Relaxed structures: PtSSe

The amount of Sb in PtSSe was varied, by putting it in place of one Se atom in cells of 24 and 12 atoms. In each cell the atoms and the lattice relaxed.

PtSSe (P2/m), relaxed in PBE+D3(BJ) (VASP):
{"group": "P2/m", "cell": {"a": 4.804, "b": 3.662, "c": 6.361, "beta": 90.71}, "sites": [["Pt", "1a", 0, 0, 0], ["Pt", "1f", 0, 0.5, 0.5], ["S", "2n", 0.2345, 0.5, 0.1709], ["Se", "2m", 0.2851, 0, 0.6664]]}

Sb substituting for Se in PtSSe (P2/m), 12.5% Sb, relaxed in PBE+D3(BJ) (VASP):
24
Lattice="-4.7775 0 6.3392 4.8792 0 6.4287 4.8283 7.3611 0.0447" pbc="T T T"
Pt -0.025 0 0.032
S 3.718 5.524 1.158
Se 1.437 3.618 2.087
Se 1.432 0 2.208
Pt 0.043 1.835 3.205
Pt 4.871 5.526 3.25
Se -1.326 0 4.265
Se 3.508 3.697 4.289
S 1.187 1.844 5.303
S 6.015 5.517 5.348
S 1.122 5.558 5.283
Pt 0.066 0 6.387
Pt 0.058 3.701 6.382
Pt 4.886 3.661 6.427
S 3.769 1.837 7.542
S -1.047 1.855 7.452
S 3.781 5.506 7.497
Se 1.389 0 8.541
Se 1.488 3.743 8.471
Pt 0.069 1.875 9.552
Pt 4.897 5.486 9.596
Sb -1.443 0 10.617
Se 3.559 3.664 10.673
S 1.173 1.803 11.667

Sb substituting for Se in PtSSe (P2/m), 25% Sb, relaxed in PBE+D3(BJ) (VASP):
12
Lattice="-4.8714 3.689 -0.0386 4.8714 3.689 0.0386 -0.0431 3.689 -6.3867" pbc="T T T"
Pt -0.023 3.689 -6.361
Pt -0.054 7.378 -6.38
S -1.142 5.513 -5.297
S -1.142 9.243 -5.297
Se 1.528 3.689 -4.237
Se 1.298 7.378 -4.227
Pt -0.016 1.879 -3.207
Pt -0.016 5.499 -3.207
Sb -1.545 7.378 -2.162
Se -1.379 3.689 -2.144
S 1.094 1.852 -1.094
S 1.094 5.526 -1.094
